Relaxed structures: Sc2S

One point defect at a time was put into Sc2S: Sc vacancy (5-fold site); O interstitial. The perfect cell has 24 atoms. Its lattice was held, and the atoms relaxed.

Sc2S (P4/nmm), relaxed in r2SCAN:
{"group": "P4/nmm", "origin": 2, "cell": {"a": 3.662, "c": 9.176}, "sites": [["S", "2c", 0.25, 0.25, 0.3696], ["Sc", "2c", 0.25, 0.25, 0.0934], ["Sc", "2c", 0.25, 0.25, 0.6493]]}

Sc2S (P4/nmm), relaxed in r2SCAN+D3(BJ):
{"group": "P4/nmm", "origin": 2, "cell": {"a": 3.644, "c": 9.081}, "sites": [["S", "2c", 0.25, 0.25, 0.3699], ["Sc", "2c", 0.25, 0.25, 0.0922], ["Sc", "2c", 0.25, 0.25, 0.652]]}

A neutral Sc vacancy (5-fold site) in Sc2S (P4/nmm), 24-atom cell, relaxed in r2SCAN:
{"group": "I4mm", "cell": {"a": 7.324, "c": 18.352}, "sites": [["S", "2a", 0, 0, 0.1844], ["S", "2a", 0, 0, 0.6877], ["S", "4b", 0, 0.5, 0.1825], ["S", "8c", 0.2488, 0.2488, 0.3169], ["Sc", "2a", 0, 0, 0.0466], ["Sc", "2a", 0, 0, 0.5519], ["Sc", "2a", 0, 0, 0.8269], ["Sc", "4b", 0, 0.5, 0.045], ["Sc", "4b", 0, 0.5, 0.3205], ["Sc", "8c", 0.2478, 0.2478, 0.1778], ["Sc", "8c", 0.2487, 0.2487, 0.4522]]}

A neutral Sc vacancy (5-fold site) in Sc2S (P4/nmm), 24-atom cell, relaxed in PBEsol:
{"group": "I4mm", "cell": {"a": 7.194, "c": 18.56}, "sites": [["S", "2a", 0, 0, 0.185], ["S", "2a", 0, 0, 0.6864], ["S", "4b", 0, 0.5, 0.1818], ["S", "8c", 0.2459, 0.2459, 0.317], ["Sc", "2a", 0, 0, 0.0492], ["Sc", "2a", 0, 0, 0.5528], ["Sc", "2a", 0, 0, 0.8217], ["Sc", "4b", 0, 0.5, 0.047], ["Sc", "4b", 0, 0.5, 0.3169], ["Sc", "8c", 0.2488, 0.2488, 0.1817], ["Sc", "8c", 0.2491, 0.2491, 0.9499]]}

A neutral Sc vacancy (5-fold site) in Sc2S (P4/nmm), 24-atom cell, relaxed in r2SCAN+D3(BJ):
{"group": "I4mm", "cell": {"a": 7.288, "c": 18.163}, "sites": [["S", "2a", 0, 0, 0.1852], ["S", "2a", 0, 0, 0.6881], ["S", "4b", 0, 0.5, 0.1826], ["S", "8c", 0.2481, 0.2481, 0.3168], ["Sc", "2a", 0, 0, 0.0464], ["Sc", "2a", 0, 0, 0.5517], ["Sc", "2a", 0, 0, 0.8282], ["Sc", "4b", 0, 0.5, 0.0444], ["Sc", "4b", 0, 0.5, 0.3215], ["Sc", "8c", 0.2477, 0.2477, 0.1767], ["Sc", "8c", 0.2483, 0.2483, 0.4527]]}

A neutral O interstitial in Sc2S (P4/nmm), 24-atom cell, relaxed in r2SCAN:
{"group": "I4mm", "cell": {"a": 7.324, "c": 18.352}, "sites": [["O", "2a", 0, 0, 0.9371], ["S", "2a", 0, 0, 0.1889], ["S", "2a", 0, 0, 0.6759], ["S", "4b", 0, 0.5, 0.1808], ["S", "8c", 0.2494, 0.2494, 0.8113], ["Sc", "2a", 0, 0, 0.052], ["Sc", "2a", 0, 0, 0.3315], ["Sc", "2a", 0, 0, 0.5368], ["Sc", "2a", 0, 0, 0.8194], ["Sc", "4b", 0, 0.5, 0.0412], ["Sc", "4b", 0, 0.5, 0.3235], ["Sc", "8c", 0.2271, 0.2271, 0.9486], ["Sc", "8c", 0.2487, 0.2487, 0.6708]]}

A neutral O interstitial in Sc2S (P4/nmm), 24-atom cell, relaxed in PBEsol:
{"group": "I4mm", "cell": {"a": 7.194, "c": 18.56}, "sites": [["O", "2a", 0, 0, 0.9361], ["S", "2a", 0, 0, 0.1854], ["S", "2a", 0, 0, 0.6768], ["S", "4b", 0, 0.5, 0.1796], ["S", "8c", 0.2496, 0.2496, 0.8125], ["Sc", "2a", 0, 0, 0.0503], ["Sc", "2a", 0, 0, 0.3217], ["Sc", "2a", 0, 0, 0.5408], ["Sc", "2a", 0, 0, 0.8193], ["Sc", "4b", 0, 0.5, 0.0445], ["Sc", "4b", 0, 0.5, 0.3159], ["Sc", "8c", 0.2292, 0.2292, 0.9467], ["Sc", "8c", 0.2497, 0.2497, 0.6771]]}

A neutral O interstitial in Sc2S (P4/nmm), 24-atom cell, relaxed in r2SCAN+D3(BJ):
{"group": "I4mm", "cell": {"a": 7.288, "c": 18.163}, "sites": [["O", "2a", 0, 0, 0.9375], ["S", "2a", 0, 0, 0.1901], ["S", "2a", 0, 0, 0.6753], ["S", "4b", 0, 0.5, 0.181], ["S", "8c", 0.2495, 0.2495, 0.8111], ["Sc", "2a", 0, 0, 0.0528], ["Sc", "2a", 0, 0, 0.3337], ["Sc", "2a", 0, 0, 0.5357], ["Sc", "2a", 0, 0, 0.819], ["Sc", "4b", 0, 0.5, 0.0405], ["Sc", "4b", 0, 0.5, 0.3249], ["Sc", "8c", 0.2272, 0.2272, 0.9491], ["Sc", "8c", 0.2487, 0.2487, 0.6695]]}
